Relaxed structures: Zn2AsI

Films of Zn2AsI with (11-20) faces were cut to different thicknesses. Each has the bulk's composition, and bare surfaces. Indices refer to the conventional cell of the ordered crystal (P3m1). The in-plane lattice was held at the bulk's, and all atoms relaxed.

Zn2AsI (P3m1), relaxed in PBEsol (VASP):
{"group": "P3m1", "cell": {"a": 4.155, "c": 7.184}, "sites": [["As", "1b", "1/3", "2/3", 0.3972], ["I", "1c", "2/3", "1/3", 0.8714], ["Zn", "1b", "1/3", "2/3", 0.0705], ["Zn", "1c", "2/3", "1/3", 0.4109]]}

The (11-20) surface of Zn2AsI (P3m1), 4.2 Å film, relaxed in PBEsol (VASP):
8
Lattice="7.1835 0 0 0 7.1955 0 0 0 15.0778" pbc="T T F"
As 4.441 1.054 6.059
I 1.017 6.009 6.664
Zn 6.599 0.923 6.948
Zn 4.105 6.405 7.489
Zn 4.105 2.807 7.588
Zn 6.599 4.52 8.13
I 1.017 2.411 8.414
As 4.441 4.652 9.019

The (11-20) surface of Zn2AsI (P3m1), 6.2 Å film, relaxed in PBEsol (VASP):
12
Lattice="7.1835 0 0 0 7.1955 0 0 0 17.1555" pbc="T T F"
As 4.38 1.385 6.24
I 0.997 6 6.525
Zn 6.569 0.858 6.827
Zn 4.087 6.407 7.08
Zn 4.235 2.052 8.578
I 0.954 2.399 8.578
As 4.431 4.598 8.578
Zn 6.801 4.824 8.578
Zn 4.087 6.407 10.075
Zn 6.569 0.858 10.328
I 0.997 6 10.63
As 4.38 1.385 10.916

The (11-20) surface of Zn2AsI (P3m1), 8.3 Å film, relaxed in PBEsol (VASP):
16
Lattice="7.1835 0 0 0 7.1955 0 0 0 19.2333" pbc="T T F"
As 4.382 1.316 6.114
I 0.995 6.005 6.622
Zn 6.545 0.875 6.847
Zn 4.086 6.477 7.246
Zn 4.228 2.244 8.342
I 0.947 2.392 8.517
Zn 6.749 4.793 8.536
As 4.394 4.679 8.736
As 4.394 1.082 10.497
Zn 6.749 1.195 10.698
I 0.947 5.99 10.716
Zn 4.228 5.842 10.891
Zn 4.086 2.879 11.988
Zn 6.545 4.473 12.387
I 0.995 2.407 12.611
As 4.382 4.914 13.119
